Trigonal Rb4HgNi3F12 from first principles

The starting structure is that of Cs4CdNi3F12 (R-3m), with Cs replaced by Rb, and Cd replaced by Hg.

Method
VASP relaxed the atoms and the lattice in PBE+U, with PBE PAW potentials (F, Ni_pv, Rb_sv, Hg), a 520 eV cutoff, Gaussian smearing of 0.05 eV, U = 6.2 eV on Ni d and 4×4×4 k-points along the computed cell's own vectors. r2SCAN was run once at that geometry, with no U, from the same starting spins. The spins are collinear and spin–orbit coupling is left out, so no moment has an orbital part. An atom's moment is the part within a sphere round it, so the atoms' moments needn't add up to the cell's. In a test, such moments on V to Ni lay typically 0.2 to 0.4 μB from measured ordered moments. In a test, a search of spin orders like the one below ended with antiparallel spins for three in four known antiferromagnets, and with parallel ones for seven in eight ferromagnets.

Computing times, on virtual CPUs of a shared server
Method | k-points | Work | Runs | Total CPU time
PBE+U (VASP) | 4×4×4 | 1 cell of 20 atoms, relaxed | 4 | 3.7 h
r2SCAN (VASP) | 4×4×4 | 1 cell of 20 atoms, fixed geometry | 1 | 1.8 h
A total includes any relaxation, mostly from another method's geometry, and further runs for band edges, spin states, other properties or references, whose cells and meshes can differ.

The PBE+U formation energy is against the pure elements, each relaxed by the same method but with no U on Ni. It includes the fitted corrections of Wang et al. (2021) that the Materials Project uses: −0.462 eV for each F and −2.541 eV for each Ni. In a test on known compounds, such values lay typically 0.05 eV per atom from measured enthalpies, and over 0.18 in one case of ten. It doesn't show whether the crystal is stable against other compounds.

Results
Property | Method and value
Net spin moment of the 20-atom cell | PBE+U gives 6.00 μB, r2SCAN gives 6.01 μB
Formation energy | PBE+U gives −2.540 eV/atom
Volume | PBE+U gives 16.71 Å³ per atom

In PBE+U the state given has parallel spins, and a gap at the computed k-points. Its spins started with sizes of 3 μB on Ni. The crystal was first relaxed from a start with parallel spins, and two other patterns of signs were then tried at that geometry. The first state is the one given. The nearest other had antiparallel spins that don't cancel, with a net moment of 2.00 μB for this cell, and lay within 1 meV per atom of Ni of it, above or below. So small a difference leaves the true order open. The relaxation kept the symmetry of the atoms and their starting spins. Any distortions of under 0.02 Å were then averaged out.

Structure
The crystal is trigonal, R-3m (No. 166, hexagonal axes), with a = 6.145 Å, c = 30.660 Å. These and the sites are of the conventional cell, and the computed one has 20 atoms.

Element | Site | Position | Spin moment in PBE+U (μB) | Spin moment in r2SCAN (μB)
F | 18h | 0.0402, 0.5201, 0.1243 | 0.05 | 0.08
F | 18h | 0.1755, 0.3510, 0.0445 | 0.02 | 0.03
Ni | 6c | 0, 0, 0.4129 | 1.83 | 1.74
Ni | 3b | 0, 0, 1/2 | 1.82 | 1.74
Rb | 6c | 0, 0, 0.2832 | 0.00 | 0.00
Rb | 6c | 0, 0, 0.1300 | 0.00 | 0.00
Hg | 3a | 0, 0, 0 | 0.03 | 0.05